Relaxed structures: Y3IrPd2Al3

In Y3IrPd2Al3, every Pd atom was replaced by Ni, Cu or Zn. Each began in the structure of Y3IrPd2Al3, and the atoms and the lattice relaxed within its symmetry.

Y3IrNi2Al3 (P-62m), relaxed in PBEsol:
{"group": "P-62m", "cell": {"a": 6.929, "c": 3.927}, "sites": [["Al", "3g", 0, 0.2404, 0.5], ["Ir", "1a", 0, 0, 0], ["Ni", "2d", "1/3", "2/3", 0.5], ["Y", "3f", 0, 0.5789, 0]]}

Y3IrCu2Al3 (P-62m), relaxed in PBEsol:
{"group": "P-62m", "cell": {"a": 7.087, "c": 3.888}, "sites": [["Al", "3g", 0, 0.2387, 0.5], ["Cu", "2d", "1/3", "2/3", 0.5], ["Ir", "1a", 0, 0, 0], ["Y", "3f", 0, 0.5819, 0]]}

Y3IrZn2Al3 (P-62m), relaxed in PBEsol:
{"group": "P-62m", "cell": {"a": 6.967, "c": 4.169}, "sites": [["Al", "3g", 0, 0.2312, 0.5], ["Ir", "1a", 0, 0, 0], ["Y", "3f", 0, 0.5868, 0], ["Zn", "2d", "1/3", "2/3", 0.5]]}

Y3IrNi2Al3 (P-62m), held on the lattice of Y3IrPd2Al3, relaxed in r2SCAN:
{"group": "P-62m", "cell": {"a": 7.035, "c": 4.132}, "sites": [["Al", "3g", 0, 0.2336, 0.5], ["Ir", "1a", 0, 0, 0], ["Ni", "2d", "1/3", "2/3", 0.5], ["Y", "3f", 0, 0.5815, 0]]}

Y3IrNi2Al3 (P-62m), held on the lattice of Y3IrPd2Al3, relaxed in PBEsol:
{"group": "P-62m", "cell": {"a": 6.979, "c": 4.1}, "sites": [["Al", "3g", 0, 0.237, 0.5], ["Ir", "1a", 0, 0, 0], ["Ni", "2d", "1/3", "2/3", 0.5], ["Y", "3f", 0, 0.5815, 0]]}
